Relaxed structures: Ge2SeTe

In a sheet of Ge2SeTe, a fraction x of the Se atoms was replaced by S. Every composition used one cell of 16 atoms with 4 of these sites, and the atoms and the in-plane lattice relaxed.

A sheet of Ge8Se3STe4, relaxed in PBEsol (GPAW):
16
Lattice="8.0662 -4.1816 0 0 8.3631 0 0 0 15.8259" pbc="T T F"
Te 8.063 -3.364 6.474
Te 4.037 0.818 6.474
Te 0.002 4.992 6.516
Te 4.031 4.992 6.516
Ge 2.017 6.962 6.845
Ge 6.045 -1.418 6.861
Ge 2.017 2.762 6.859
Ge 6.055 2.763 6.861
Ge 0.096 0.489 9.181
Ge 3.937 0.489 9.181
Ge 8.024 0.479 9.218
Ge 4.075 4.66 9.218
S 2.017 7.219 9.199
Se 6.034 -1.244 9.354
Se 2.017 2.917 9.36
Se 6.066 2.937 9.354

A sheet of Ge4SeSTe2, relaxed in PBEsol (GPAW):
16
Lattice="8.0359 -4.1891 0 0 8.3782 0 0 0 15.8078" pbc="T T F"
Te 8.03 -3.366 6.501
Te 4.018 0.832 6.452
Te 0.006 5.012 6.501
Te 4.018 5.004 6.541
Ge 6.021 -1.403 6.845
Ge 2.015 6.975 6.845
Ge 2.003 2.769 6.863
Ge 6.032 2.769 6.863
S 6.002 -1.151 9.196
Ge 0.15 0.455 9.2
Ge 4.018 0.481 9.159
Ge 7.886 0.455 9.2
Ge 4.018 4.63 9.238
S 2.034 7.228 9.196
Se 1.997 2.914 9.361
Se 6.038 2.914 9.361

A sheet of Ge8SeS3Te4, relaxed in PBEsol (GPAW):
16
Lattice="7.9825 -4.2022 0 0 8.4043 0 0 0 15.7896" pbc="T T F"
Te 7.978 -3.371 6.528
Te 3.989 0.839 6.477
Te 0.002 5.041 6.477
Te 3.996 5.033 6.528
Ge 5.987 -1.408 6.846
Ge 1.99 2.792 6.845
Ge 2.001 6.994 6.845
Ge 5.987 2.779 6.866
S 5.987 -1.144 9.196
Ge 0.11 0.415 9.223
Ge 4.04 0.447 9.177
Ge 7.934 0.447 9.177
S 1.978 3.013 9.2
Ge 3.882 4.617 9.223
S 2.013 7.215 9.2
Se 5.987 2.922 9.362

A sheet of Ge2STe, relaxed in PBEsol (GPAW):
16
Lattice="7.9246 -4.2203 0 0 8.4406 0 0 0 15.7715" pbc="T T F"
Te 0 0.85 6.508
Te 3.962 0.85 6.508
Te 0 5.07 6.508
Te 3.962 5.07 6.508
Ge 5.943 -1.417 6.846
Ge 1.981 2.804 6.846
Ge 5.943 2.804 6.846
Ge 1.981 7.024 6.846
S 5.943 -1.189 9.199
Ge 0 0.402 9.202
Ge 3.962 0.402 9.202
S 1.981 3.032 9.199
S 5.943 3.032 9.199
Ge 0 4.622 9.202
Ge 3.962 4.622 9.202
S 1.981 7.252 9.199
